Relaxed structures: SrSb2

In SrSb2, one Sr atom in 8 was replaced by Zr or La. All runs used one cell of 24 atoms, in which the atoms and the lattice relaxed.

Zr substituting for Sr in SrSb2 (P21/m), 1 in 8, relaxed in PBEsol:
24
Lattice="-2.5818 0 -8.5379 9.4743 0 -0.2933 4.7371 -8.5835 -0.1466" pbc="T T T"
Sb 9.282 -7.49 -7.698
Sb 4.282 -7.265 -7.664
Sb 4.282 -3.464 -7.664
Sb -0.192 -3.24 -7.405
Sr 6.85 -1.163 -7.079
Sr 6.918 -5.365 -7.033
Sr 2.113 -0.983 -6.933
Zr 1.882 -5.365 -6.74
Sb 11.725 -7.452 -4.781
Sb 4.344 -5.365 -4.785
Sb 9.434 -5.365 -4.693
Sb 4.547 -1.026 -4.622
Sb 2.25 -3.278 -4.488
Sb -0.19 -1.12 -4.476
Sb 7.204 -7.529 -4.443
Sb 7.204 -3.2 -4.443
Sr 9.619 -7.517 -2.091
Sr 9.619 -3.212 -2.091
Sr 4.746 -7.521 -2.038
Sr 4.746 -3.209 -2.038
Sb 7.211 -5.365 -1.354
Sb 12.052 -5.365 -1.162
Sb 7.183 -1.128 -1.08
Sb 2.446 -1.018 -0.933

La substituting for Sr in SrSb2 (P21/m), 1 in 8, relaxed in PBEsol:
24
Lattice="-2.7363 0 -8.5941 9.5212 0 -0.1436 4.7606 -8.694 -0.0718" pbc="T T T"
Sb 9.192 -7.6 -7.698
Sb 4.402 -7.591 -7.646
Sb -0.33 -3.268 -7.554
Sb 4.402 -3.277 -7.646
Sr 6.803 -1.109 -6.966
La 2.043 -5.434 -6.888
Sr 6.81 -5.434 -6.945
Sr 2.043 -1.064 -6.895
Sb 9.259 -5.434 -4.587
Sb 11.821 -7.584 -4.454
Sb 4.388 -5.434 -4.53
Sb -0.327 -1.089 -4.461
Sb 4.434 -1.085 -4.533
Sb 7.139 -7.611 -4.327
Sb 2.3 -3.283 -4.31
Sb 7.139 -3.257 -4.327
Sr 4.733 -7.616 -1.901
Sr 9.512 -7.609 -1.941
Sr 4.733 -3.252 -1.901
Sr 9.512 -3.258 -1.941
Sb 7.118 -5.434 -1.082
Sb 11.913 -5.434 -1.116
Sb 7.135 -1.095 -1.068
Sb 2.374 -1.078 -0.996
